Computed properties of GdY3O4F4 (Cm)

GdY3O4F4 was derived from ErOF (R-3m) by replacing Er by Gd, then replacing 75% of the Gd by Y in an ordered pattern.

Structure relaxed by PBEsol in a DFT program. Relaxed separately: the hybrid HSE06.

Computing times, on virtual CPUs of a shared AMD EPYC server
Method | k-points | One run
PBEsol | 7×4×7 | 3 min on 1 CPU
HSE06 | 4×3×4 | 2.3 min on 2 CPUs
One run is the wall time to compute the 12-atom cell from scratch, at fixed geometry with those k-points, plus any analysis of its bands, orbitals and charges, which differs between methods. Semilocal runs correct the energies, forces and stresses of HSE06 for a coarse k-mesh, and a single run's time leaves them out.

PBEsol: Without U the 4f levels lie too near the Fermi level. HSE06: An open 4f shell can settle in one of several states, which need not be the lowest. The HSE06 k-mesh is coarse, which can put its gap about 0.05 eV off. Bulk GdY3O4F4 was computed with parallel spins. At its relaxed geometry under PBEsol, the lower of two antiparallel starts ends within 15 meV per magnetic atom, so the true order is left open.

{"space_group": "Cm (No. 8)", "abc_angstrom": [12.794, 3.79, 6.564], "angles": [90, 99.83, 90], "sites": [["O", "2a", 0.1835, 0, 0.0584], ["O", "2a", 0.6833, 0, 0.564], ["O", "2a", 0.8179, 0, 0.9394], ["O", "2a", 0.3186, 0, 0.4395], ["F", "2a", 0.0539, 0, 0.6887], ["F", "2a", 0.5536, 0, 0.1804], ["F", "2a", 0.9431, 0, 0.3149], ["F", "2a", 0.4445, 0, 0.8141], ["Y", "2a", 0.3619, 0, 0.1197], ["Y", "2a", 0.8626, 0, 0.6217], ["Y", "2a", 0.6388, 0, 0.8798], ["Gd", "2a", 0.1383, 0, 0.3794]]}

Property | Method and value
Band gap (eV) | PBEsol gives 3.81, HSE06 gives 6.52
Formation energy (eV/atom) | PBEsol gives −3.923, HSE06 gives −4.035
Spin moment per atom (μB) | PBEsol gives 0.58, HSE06 gives 0.58
Volume per atom (Å³) | PBEsol gives 13.06, HSE06 gives 13.29

In PBEsol the valence edge is mainly O p; the conduction edge is mainly Gd f.

At 0 K, PBEsol finds no imaginary vibration at the zone centre.